Computed properties of CaBiSeS (R3m)

This crystal was modelled from CaYSeS (R3m) by replacing Y by Bi.

The geometry is from r2SCAN (VASP, 450 eV cutoff) under symmetry constraints. Single-point runs followed with the hybrid HSE06 (VASP). Values from PBEsol (GPAW) and BEEF-vdW (VASP) follow a separate relaxation.

Computing times, on virtual CPUs of a shared Intel Xeon server
Method | k-points | One run
r2SCAN (VASP) | 10×10×10 | not given
r2SCAN (GPAW) | 10×10×10 | 3.1 min on 8 CPUs
PBEsol (GPAW) | 10×10×10 | 2.7 min on 2 CPUs
BEEF-vdW (VASP) | 10×10×10 | not given
MS2 (VASP) | 10×10×10 | not given
HSE06 (VASP) | 8×8×8 | not given
One run is the wall time to compute the 4-atom cell from scratch, at fixed geometry with those k-points, plus any analysis of its bands, orbitals and charges, which differs between methods. HSE06 (VASP) takes its exact exchange from every second k-point along each axis.

A machine-learned potential finds that this structure, once disturbed, distorts and gains at least 44 meV per atom. The formation energy's elemental references include the S8 molecule. The Fermi velocity is from interpolated bands, which at times puts it 10 to 20% too low. HSE06 tends to make a metal's bands too wide and its moments too large, so a GGA is often nearer to measurement. BEEF-vdW is a GGA with nonlocal correlation for dispersion forces, fitted with surface chemistry in mind. The density of states is a broadened average over interpolated bands, and can be 20% or more from the value at the Fermi level itself.

data_CaBiSeS
_symmetry_space_group_name_H-M 'R3m'
_symmetry_Int_Tables_number 160
_cell_length_a 4.431
_cell_length_b 4.431
_cell_length_c 18.642
_cell_angle_alpha 90
_cell_angle_beta 90
_cell_angle_gamma 120
loop_
_atom_site_label
_atom_site_fract_x
_atom_site_fract_y
_atom_site_fract_z
S1 0 0 0.7452
Ca1 0 0 0.0006
Se1 0 0 0.2435
Bi1 0 0 0.492

Property | Method and value
Formation energy (eV/atom) | r2SCAN gives −1.059, PBEsol gives −0.974, BEEF-vdW gives −0.986
Volume per atom (Å³) | r2SCAN gives 26.42, PBEsol gives 25.56, BEEF-vdW gives 27.51
Density of states at E_F (states/eV per atom) | r2SCAN gives 0.58, HSE06 gives 0.46, PBEsol gives 0.56, BEEF-vdW gives 0.62
Mean Fermi velocity (10⁵ m/s) | r2SCAN gives 3.9, HSE06 gives 4.8, PBEsol gives 4.2, BEEF-vdW gives 3.7

It has no band gap in r2SCAN. It has none in HSE06 either. The machine-learned potential SevenNet-0 has no result, as it relaxes the crystal to another structure.